Relaxed structures: Sn3Ge4Si5

In Sn3Ge4Si5, one Ge atom in 8 (next to 2 Ge and 2 Si) was replaced by C, P or As. All runs used one cell of 24 atoms, in which the atoms and the lattice relaxed.

Sn3Ge4Si5 (Pm), relaxed in r2SCAN:
{"group": "Pm", "cell": {"a": 7.111, "b": 4.101, "c": 10.052, "beta": 90.05}, "sites": [["Ge", "1a", 0.327, 0, 0.0974], ["Ge", "1a", 0.3281, 0, 0.8541], ["Ge", "1a", 0.675, 0, 0.1605], ["Ge", "1a", 0.9992, 0, 0.4834], ["Si", "1a", 0.6817, 0, 0.3994], ["Si", "1b", 0.1521, 0.5, 0.404], ["Si", "1b", 0.1587, 0.5, 0.1696], ["Si", "1b", 0.8382, 0.5, 0.8503], ["Si", "1b", 0.8402, 0.5, 0.0842], ["Sn", "1a", 0.9961, 0, 0.7491], ["Sn", "1b", 0.5002, 0.5, 0.4845], ["Sn", "1b", 0.5036, 0.5, 0.7635]]}

Sn3Ge4Si5 (Pm), relaxed in PBEsol:
{"group": "Pm", "cell": {"a": 7.097, "b": 4.092, "c": 10.027, "beta": 90.05}, "sites": [["Ge", "1a", 0.3269, 0, 0.0985], ["Ge", "1a", 0.3276, 0, 0.8546], ["Ge", "1a", 0.6752, 0, 0.1599], ["Ge", "1a", 0.9994, 0, 0.4833], ["Si", "1a", 0.6818, 0, 0.3991], ["Si", "1b", 0.1519, 0.5, 0.4041], ["Si", "1b", 0.1584, 0.5, 0.1695], ["Si", "1b", 0.8386, 0.5, 0.8506], ["Si", "1b", 0.8404, 0.5, 0.0846], ["Sn", "1a", 0.9959, 0, 0.7485], ["Sn", "1b", 0.4999, 0.5, 0.4842], ["Sn", "1b", 0.5039, 0.5, 0.7631]]}

Sn3Ge4Si5 (Pm), relaxed in HSE06:
{"group": "Pm", "cell": {"a": 7.107, "b": 4.1, "c": 10.048, "beta": 90.05}, "sites": [["Ge", "1a", 0.327, 0, 0.0975], ["Ge", "1a", 0.3282, 0, 0.8537], ["Ge", "1a", 0.675, 0, 0.1604], ["Ge", "1a", 0.9992, 0, 0.4838], ["Si", "1a", 0.6813, 0, 0.3996], ["Si", "1b", 0.1523, 0.5, 0.4042], ["Si", "1b", 0.1587, 0.5, 0.1696], ["Si", "1b", 0.8382, 0.5, 0.8501], ["Si", "1b", 0.8401, 0.5, 0.0842], ["Sn", "1a", 0.9959, 0, 0.7492], ["Sn", "1b", 0.5002, 0.5, 0.4845], ["Sn", "1b", 0.5038, 0.5, 0.7632]]}

C substituting for Ge (next to 2 Ge and 2 Si) in Sn3Ge4Si5 (Pm), 1 in 8, relaxed in r2SCAN:
24
Lattice="0 -8.0471 0 7.0313 -4.0235 0.0188 0.0263 4.0235 9.9236" pbc="T T T"
Ge 4.803 -4.024 1.086
Ge 4.72 -8.047 1.448
Si 1.142 -6.057 1.492
Si 1.142 -1.99 1.492
Sn 3.536 -5.953 2.268
Sn 3.536 -2.094 2.268
Sn 0.027 -4.024 2.491
Sn 7.003 -4.024 2.572
Sn 3.542 -6.006 5.064
Ge 0.021 -4.024 5.117
Sn 3.542 -2.041 5.064
Ge 7.002 -4.024 5.308
Si 5.932 -6.104 6.022
Si 2.245 -4.024 5.985
Si 5.932 -1.943 6.022
Si 2.286 0 5.954
Si 5.805 -6.333 8.366
Ge 2.323 -4.024 8.366
Si 5.805 -1.714 8.366
Ge 2.466 0 8.374
Ge 4.768 -4.024 8.96
C 4.919 0 8.978
Si 1.111 -2.044 9.085
Si 1.111 2.044 9.085

C substituting for Ge (next to 2 Ge and 2 Si) in Sn3Ge4Si5 (Pm), 1 in 8, relaxed in PBEsol:
24
Lattice="0 -8.017 0 6.9929 -4.0085 0.0177 0.0247 4.0085 9.9085" pbc="T T T"
Ge 4.792 -4.009 1.07
Ge 4.69 -8.017 1.423
Si 1.122 -6.042 1.474
Si 1.122 -1.976 1.474
Sn 3.511 -5.921 2.263
Sn 3.511 -2.096 2.263
Sn 0.025 -4.009 2.491
Sn 6.962 -4.009 2.599
Sn 3.522 -5.98 5.05
Sn 3.522 -2.037 5.05
Ge 0.019 -4.009 5.106
Ge 6.969 -4.009 5.33
Si 5.897 -6.083 6.018
Si 2.231 -4.009 5.985
Si 5.897 -1.934 6.018
Si 2.289 0 5.967
Si 5.763 -6.323 8.355
Ge 2.308 -4.009 8.365
Si 5.763 -1.694 8.355
Ge 2.508 0 8.389
Ge 4.757 -4.009 8.916
C 4.862 0 8.952
Si 1.096 -2.024 9.055
Si 1.096 2.024 9.055

C substituting for Ge (next to 2 Ge and 2 Si) in Sn3Ge4Si5 (Pm), 1 in 8, relaxed in HSE06:
24
Lattice="0 -8.0571 0 7.0036 -4.0286 0.0129 0.018 4.0286 9.9105" pbc="T T T"
Ge 4.766 -4.029 1.084
Ge 4.7 -8.057 1.454
Si 1.135 -6.064 1.502
Si 1.135 -1.993 1.502
Sn 3.522 -5.964 2.26
Sn 3.522 -2.093 2.26
Sn 0.03 -4.029 2.487
Sn 6.973 -4.029 2.555
Sn 3.525 -6.005 5.046
Sn 3.525 -2.052 5.046
Ge 0.013 -4.029 5.107
Ge 6.979 -4.029 5.296
Si 2.299 0 5.938
Si 5.904 -6.109 6.004
Si 2.234 -4.029 5.973
Si 5.904 -1.948 6.004
Si 5.76 -6.333 8.345
Si 5.76 -1.724 8.345
Ge 2.307 -4.029 8.354
Ge 2.51 0 8.364
C 4.82 0 8.948
Ge 4.737 -4.029 8.95
Si 1.109 -2.05 9.083
Si 1.109 2.05 9.083

P substituting for Ge (next to 2 Ge and 2 Si) in Sn3Ge4Si5 (Pm), 1 in 8, relaxed in r2SCAN:
24
Lattice="0 -8.1806 0 7.1566 -4.0903 0.0053 0.0076 4.0903 9.9668" pbc="T T T"
Ge 4.835 -4.09 1.36
Ge 4.82 -8.181 1.463
Si 1.159 -6.136 1.501
Si 1.159 -2.045 1.501
Sn 3.558 -6.123 2.318
Sn 3.558 -2.057 2.318
Sn 0.027 -4.09 2.504
Sn 0.019 0 2.502
Sn 3.59 -6.125 5.133
Sn 3.59 -2.056 5.133
Ge 0.018 -4.09 5.159
Ge 7.152 -4.09 5.203
Si 6.064 -6.156 5.968
Si 2.281 -4.09 5.994
Si 6.064 -2.025 5.968
Si 2.282 0 5.976
Si 6.042 -6.171 8.322
Si 6.042 -2.009 8.322
Ge 2.329 -4.09 8.388
Ge 2.281 0 8.383
P 4.87 0 8.95
Ge 4.824 -4.09 8.998
Si 1.13 -2.057 9.13
Si 1.13 2.057 9.13

P substituting for Ge (next to 2 Ge and 2 Si) in Sn3Ge4Si5 (Pm), 1 in 8, relaxed in PBEsol:
24
Lattice="0 -8.1706 0 7.1269 -4.0853 0.0057 0.0081 4.0853 9.9398" pbc="T T T"
Ge 4.82 -4.085 1.352
Ge 4.803 -8.171 1.457
Si 1.149 -6.128 1.499
Si 1.149 -2.042 1.499
Sn 3.543 -6.114 2.309
Sn 3.543 -2.057 2.309
Sn 0.03 -4.085 2.504
Sn 0.023 0 2.508
Sn 3.576 -6.114 5.115
Ge 0.016 -4.085 5.147
Sn 3.576 -2.057 5.115
Ge 7.12 -4.085 5.2
Si 6.037 -6.15 5.951
Si 2.272 -4.085 5.981
Si 6.037 -2.021 5.951
Si 2.282 0 5.958
Si 6.009 -6.165 8.298
Si 6.009 -2.006 8.298
Ge 2.32 -4.085 8.373
Ge 2.29 0 8.367
P 4.839 0 8.916
Ge 4.805 -4.085 8.964
Si 1.126 -2.056 9.105
Si 1.126 2.056 9.105

P substituting for Ge (next to 2 Ge and 2 Si) in Sn3Ge4Si5 (Pm), 1 in 8, relaxed in HSE06:
24
Lattice="0 -8.1731 0 7.1565 -4.0866 0.003 0.0044 4.0866 9.9573" pbc="T T T"
Ge 4.835 -4.087 1.355
Ge 4.82 -8.173 1.466
Si 1.158 -6.13 1.502
Si 1.158 -2.043 1.502
Sn 3.556 -6.116 2.316
Sn 3.556 -2.057 2.316
Sn 0.029 -4.087 2.501
Sn 0.018 0 2.497
Sn 3.588 -6.119 5.126
Sn 3.588 -2.054 5.126
Ge 0.017 -4.087 5.152
Ge 7.149 -4.087 5.193
Si 6.059 -6.151 5.96
Si 2.282 -4.087 5.985
Si 6.059 -2.022 5.96
Si 2.283 0 5.968
Si 6.039 -6.169 8.313
Si 6.039 -2.004 8.313
Ge 2.329 -4.087 8.38
Ge 2.28 0 8.379
P 4.86 0 8.936
Ge 4.822 -4.087 8.988
Si 1.127 -2.056 9.122
Si 1.127 2.056 9.122

As substituting for Ge (next to 2 Ge and 2 Si) in Sn3Ge4Si5 (Pm), 1 in 8, relaxed in r2SCAN:
24
Lattice="0 -8.2143 0 7.1716 -4.1072 0.0001 0.0001 4.1072 10.0029" pbc="T T T"
Ge 4.83 -4.107 1.438
Ge 4.83 -8.214 1.469
Si 1.163 -6.154 1.504
Si 1.163 -2.06 1.504
Sn 3.559 -6.162 2.348
Sn 3.559 -2.053 2.348
Sn 0.027 -4.107 2.518
Sn 0.031 0 2.492
Sn 3.591 -6.157 5.166
Ge 0.015 -4.107 5.184
Ge 7.168 -4.107 5.175
Sn 3.591 -2.058 5.166
Si 6.083 -6.165 5.97
Si 2.284 -4.107 6.016
Si 6.083 -2.049 5.97
Si 2.269 0 5.993
Si 6.079 -6.128 8.322
Si 6.079 -2.086 8.322
Ge 2.332 -4.107 8.414
Ge 2.221 0 8.391
Ge 4.834 -4.107 9.032
As 4.832 0 8.966
Si 1.132 -2.061 9.165
Si 1.132 2.061 9.165

As substituting for Ge (next to 2 Ge and 2 Si) in Sn3Ge4Si5 (Pm), 1 in 8, relaxed in PBEsol:
24
Lattice="0 -8.2029 0 7.1459 -4.1014 0.0004 0.0006 4.1014 9.977" pbc="T T T"
Ge 4.816 -4.101 1.431
Ge 4.815 -8.203 1.464
Si 1.155 -6.145 1.502
Si 1.155 -2.058 1.502
Sn 3.546 -6.152 2.342
Sn 3.546 -2.051 2.342
Sn 0.029 -4.101 2.519
Sn 0.035 0 2.494
Sn 3.58 -6.146 5.152
Ge 0.013 -4.101 5.173
Ge 7.14 -4.101 5.167
Sn 3.58 -2.057 5.152
Si 6.061 -6.158 5.951
Si 2.277 -4.101 6.003
Si 6.061 -2.045 5.951
Si 2.267 0 5.975
Si 6.053 -6.119 8.298
Si 6.053 -2.084 8.298
Ge 2.323 -4.101 8.4
Ge 2.222 0 8.373
As 4.812 0 8.932
Ge 4.814 -4.101 9.001
Si 1.129 -2.061 9.141
Si 1.129 2.061 9.141

As substituting for Ge (next to 2 Ge and 2 Si) in Sn3Ge4Si5 (Pm), 1 in 8, relaxed in HSE06:
24
Lattice="0 -8.2081 0 7.1706 -4.1041 -0.0011 -0.0015 4.1041 9.9945" pbc="T T T"
Ge 4.828 -4.104 1.432
Ge 4.829 -8.208 1.471
Si 1.163 -6.15 1.505
Si 1.163 -2.058 1.505
Sn 3.557 -6.156 2.347
Sn 3.557 -2.052 2.347
Sn 0.028 -4.104 2.515
Sn 0.029 0 2.488
Sn 3.591 -6.152 5.161
Ge 0.015 -4.104 5.177
Ge 7.166 -4.104 5.168
Sn 3.591 -2.056 5.161
Si 6.08 -6.161 5.964
Si 2.286 -4.104 6.008
Si 6.08 -2.047 5.964
Si 2.27 0 5.986
Si 6.078 -6.127 8.315
Si 6.078 -2.081 8.315
Ge 2.332 -4.104 8.408
Ge 2.219 0 8.386
Ge 4.832 -4.104 9.023
As 4.827 0 8.954
Si 1.13 -2.061 9.158
Si 1.13 2.061 9.158
